Crystal record: Ti8V3CrIr4 (Pm-3m)

Ti8V3CrIr4 was built from Ti2CrIr (Fm-3m) by replacing 75% of the Cr by V in an ordered pattern.

Method
PBEsol: plane-wave DFT (VASP), gave the structure
MACE-MPA-0: machine-learned potential, relaxed for itself

Computing times, on virtual CPUs of a shared Intel Xeon server
Method | k-points | One run
PBEsol (VASP) | 6×6×6 | not given
LAK (VASP) | 6×6×6 | not given
MACE-MPA-0 | n/a | under 1 s on 1 CPU
PBEsol+DMFT (w2dynamics) | 6×6×6 | 12 min on 16 CPUs
One run is the wall time to compute the 16-atom cell from scratch, at fixed geometry with those k-points, plus any analysis of its bands, orbitals and charges, which differs between methods. DMFT's k-points and times are for primitive cells, which can have fewer atoms, and one run covers its bands and all the iterations of its loop.

The orbital moments come from the runs for the magnetic anisotropy, which add spin-orbit coupling to each method's collinear density on a finer k-mesh than the one listed (in the first method, 7×7×7), with the spins along a cube axis. The element is V. Such a moment is a mean over its atoms, is positive along an atom's spin, and counts only what lies near the atom, in a way that differs between programs. In tests, PBEsol's were about right for Ni, but 25 to 40% below the measured ones for Fe and Co. The spins were started parallel, and another order may lie lower.

Structure
data_Ti8V3CrIr4
_symmetry_space_group_name_H-M 'Pm-3m'
_symmetry_Int_Tables_number 221
_cell_length_a 6.112
_cell_length_b 6.112
_cell_length_c 6.112
_cell_angle_alpha 90
_cell_angle_beta 90
_cell_angle_gamma 90
loop_
_atom_site_label
_atom_site_fract_x
_atom_site_fract_y
_atom_site_fract_z
Ti1 0.2524 0.2524 0.2524
V1 0 0 0.5
Cr1 0.5 0.5 0.5
Ir1 0 0.5 0.5
Ir2 0 0 0

Properties
Formation energy (eV/atom): PBEsol gives −0.553, MACE-MPA-0 gives −0.570
Spin moment per atom (μB): PBEsol gives 0.25
Volume per atom (Å³): PBEsol gives 14.27, MACE-MPA-0 gives 14.53
Orbital moment of the most magnetic element (μB): PBEsol gives 0.004

It has no band gap in PBEsol, and the states at the Fermi level are mainly V d and Ti d. SOGGA11 in the program VASP disagrees on the spin moment per atom, giving 0.00 μB. LAK in the program VASP disagrees on the spin moment per atom, giving 0.43 μB. Dynamical mean-field theory (PBEsol+DMFT in w2dynamics; U = 4.5 eV and J = 0.7 eV on Cr d; U = 3.7 eV and J = 0.57 eV on Ti d; U = 4.9 eV and J = 0.64 eV on V d) describes the paramagnet at 600 K. Such results depend on U and J. The paramagnet is a metal whose quasiparticles are damped, so its mass enhancement is rough. It has a mass enhancement of 2.0 and unscreened d moments of up to 1.3 μB.

Stability
At 0 K, MACE-MPA-0 finds no imaginary vibration at the zone centre.